Relaxed structures: La2RhNiB2N2

One point defect at a time was put into La2RhNiB2N2: N vacancy; Ni vacancy. The perfect cell has 32 atoms. Its lattice was held, and the atoms relaxed.

La2RhNiB2N2 (P-4m2), relaxed in r2SCAN+rVV10:
{"group": "P-4m2", "cell": {"a": 3.762, "c": 7.549}, "sites": [["B", "2g", 0, 0.5, 0.8548], ["La", "2g", 0, 0.5, 0.3272], ["N", "2g", 0, 0.5, 0.6615], ["Ni", "1a", 0, 0, 0], ["Rh", "1b", 0.5, 0.5, 0]]}

A neutral N vacancy in La2RhNiB2N2 (P-4m2), 32-atom cell, relaxed in r2SCAN:
31
Lattice="0 7.5487 0 -7.5487 0 0 3.7744 3.7744 7.5646" pbc="T T T"
B -5.651 3.785 1.107
B -1.898 3.785 1.107
B -5.651 7.538 1.107
B -1.898 7.538 1.107
La 0 1.887 2.325
La -3.774 1.887 2.479
La -3.774 5.662 2.488
La 0 5.662 2.481
N -5.674 3.763 2.559
N -1.874 3.763 2.559
N -5.674 7.56 2.559
N -1.874 7.56 2.559
N -3.774 5.662 5.007
N 0 5.662 5.003
N -3.774 9.436 4.98
La -1.91 3.8 5.091
La 1.91 3.8 5.091
La -1.91 7.523 5.091
La 1.91 7.523 5.091
B -3.774 9.436 6.431
B -3.774 5.662 6.481
B 0 5.662 6.458
B 0 9.436 6.737
Ni -3.774 3.775 7.545
Ni -3.774 7.548 7.545
Rh -1.881 5.662 7.552
Rh 1.881 5.662 7.552
Ni 0 7.558 7.55
Rh -1.905 9.436 7.551
Rh 1.905 9.436 7.551
Ni 0 11.314 7.55

A neutral N vacancy in La2RhNiB2N2 (P-4m2), 32-atom cell, relaxed in PBEsol:
31
Lattice="0 7.4734 0 -7.4734 0 0 3.7367 3.7367 7.5274" pbc="T T T"
B -5.601 3.744 1.103
B -1.872 3.744 1.103
B -5.601 7.466 1.103
B -1.872 7.466 1.103
La 0 1.868 2.337
La -3.737 1.868 2.471
La -3.737 5.605 2.475
La 0 5.605 2.476
N -5.617 3.725 2.56
N -1.856 3.725 2.56
N -5.617 7.485 2.56
N -1.856 7.485 2.56
N -3.737 9.342 4.942
N -3.737 5.605 4.966
N 0 5.605 4.966
La -1.891 3.762 5.059
La 1.891 3.762 5.059
La -1.891 7.448 5.059
La 1.891 7.448 5.059
B -3.737 5.605 6.444
B 0 5.605 6.425
B -3.737 9.342 6.397
B 0 9.342 6.685
Ni -3.737 3.739 7.51
Ni 0 3.733 7.512
Rh -1.864 5.605 7.517
Rh 1.864 5.605 7.517
Ni -3.737 7.471 7.51
Ni 0 7.477 7.512
Rh -1.887 9.342 7.513
Rh 1.887 9.342 7.513

A neutral N vacancy in La2RhNiB2N2 (P-4m2), 32-atom cell, relaxed in r2SCAN+rVV10:
31
Lattice="0 7.5238 0 -7.5238 0 0 3.7619 3.7619 7.5491" pbc="T T T"
B -5.634 3.771 1.104
B -1.89 3.771 1.104
B -5.634 7.514 1.104
B -1.89 7.514 1.104
La 0 1.881 2.331
La -3.762 1.881 2.474
La -3.762 5.643 2.484
La 0 5.643 2.476
N -5.655 3.751 2.558
N -1.868 3.751 2.558
N -5.655 7.535 2.558
N -1.868 7.535 2.558
N -3.762 5.643 4.993
N 0 5.643 4.99
N -3.762 9.405 4.968
La -1.901 3.785 5.079
La 1.901 3.785 5.079
La -1.901 7.501 5.079
La 1.901 7.501 5.079
B 0 5.643 6.446
B -3.762 9.405 6.42
B -3.762 5.643 6.468
B 0 9.405 6.706
Ni -3.762 3.763 7.531
Rh -1.875 5.643 7.538
Rh 1.875 5.643 7.538
Ni -3.762 7.523 7.531
Ni 0 7.532 7.534
Rh -1.898 9.405 7.535
Rh 1.898 9.405 7.535
Ni 0 11.277 7.534

A neutral Ni vacancy in La2RhNiB2N2 (P-4m2), 32-atom cell, relaxed in r2SCAN:
{"group": "I-4m2", "cell": {"a": 7.549, "c": 15.129}, "sites": [["B", "8i", 0, 0.2498, 0.4257], ["B", "8i", 0, 0.2668, 0.9274], ["La", "8i", 0, 0.2476, 0.6648], ["La", "8i", 0, 0.2489, 0.1614], ["N", "8i", 0, 0.2462, 0.8334], ["N", "8i", 0, 0.2504, 0.3297], ["Ni", "2b", 0, 0, 0.5], ["Ni", "4f", 0, 0.5, 0], ["Rh", "8g", 0.2488, 0.2488, 0.5]]}

A neutral Ni vacancy in La2RhNiB2N2 (P-4m2), 32-atom cell, relaxed in PBEsol:
{"group": "I-4m2", "cell": {"a": 7.473, "c": 15.055}, "sites": [["B", "8i", 0, 0.2502, 0.4258], ["B", "8i", 0, 0.2657, 0.9271], ["La", "8i", 0, 0.2479, 0.6651], ["La", "8i", 0, 0.2492, 0.1625], ["N", "8i", 0, 0.2465, 0.8323], ["N", "8i", 0, 0.2506, 0.329], ["Ni", "2b", 0, 0, 0.5], ["Ni", "4f", 0, 0.5, 0.0004], ["Rh", "8g", 0.2499, 0.2499, 0.5]]}

A neutral Ni vacancy in La2RhNiB2N2 (P-4m2), 32-atom cell, relaxed in r2SCAN+rVV10:
{"group": "I-4m2", "cell": {"a": 7.524, "c": 15.098}, "sites": [["B", "8i", 0, 0.2497, 0.9258], ["B", "8i", 0, 0.2661, 0.4275], ["La", "8i", 0, 0.2477, 0.1649], ["La", "8i", 0, 0.2489, 0.6616], ["N", "8i", 0, 0.2462, 0.3332], ["N", "8i", 0, 0.2504, 0.8295], ["Ni", "2a", 0, 0, 0], ["Ni", "4f", 0, 0.5, 0.5002], ["Rh", "8g", 0.2491, 0.2491, 0]]}
